Computed properties of ThRu2Ga2 (I4/mmm)

ThRu2Ga2 was modelled from ThPt2Ge2 (I4/mmm) by replacing Pt by Ru, then replacing Ge by Ga.

How was it computed?
Our DFT code relaxed the cell in r2SCAN, with our DFT code's soft PAW datasets, plane waves to 500 eV, Gaussian smearing of 0.1 eV. A copy was also relaxed with PBEsol (our DFT code), the machine-learned potential PET-OMat-S and MS2 (VASP).

Computing times, on virtual CPUs of a shared Intel Xeon (Granite Rapids) server
Method | k-points | One run
r2SCAN (our DFT code) | 9×9×9 | 2.7 min on 1 CPU
r2SCAN (VASP) | 9×9×9 | not given
PBEsol (our DFT code) | 9×9×9 | 36 s on 1 CPU
MS2 (VASP) | 9×9×9 | not given
PET-OMat-S | n/a | under 1 s on 1 CPU
One run is the wall time to compute the 5-atom cell from scratch, at fixed geometry with those k-points, plus any analysis of its bands, orbitals and charges, which differs between methods.

The density of states is a broadened average over interpolated bands, and can be 20% or more from the value at the Fermi level itself.

Where are the atoms?
data_ThRu2Ga2
_symmetry_space_group_name_H-M 'I4/mmm'
_symmetry_Int_Tables_number 139
_cell_length_a 4.443
_cell_length_b 4.443
_cell_length_c 9.233
_cell_angle_alpha 90
_cell_angle_beta 90
_cell_angle_gamma 90
loop_
_atom_site_label
_atom_site_fract_x
_atom_site_fract_y
_atom_site_fract_z
Ga1 0 0 0.3649
Ru1 0 0.5 0.25
Th1 0 0 0

What is known of its stability?
At 0 K, PBEsol finds no imaginary vibration at the zone centre.

What does the calculation predict?
Property | r2SCAN | PBEsol | PET-OMat-S | MS2
Formation energy (eV/atom) | −0.571 | −0.488 | −0.480 | −0.515
Volume per atom (Å³) | 18.23 | 17.82 | 18.59 | 17.73
Bulk modulus (GPa) | n/a | 152 | 137 | n/a
Density of states at E_F (states/eV per atom) | 0.39 | 0.44 | n/a | 0.42
Highest phonon at Γ (cm⁻¹) | n/a | 284 | 269 | n/a

It has no band gap in r2SCAN.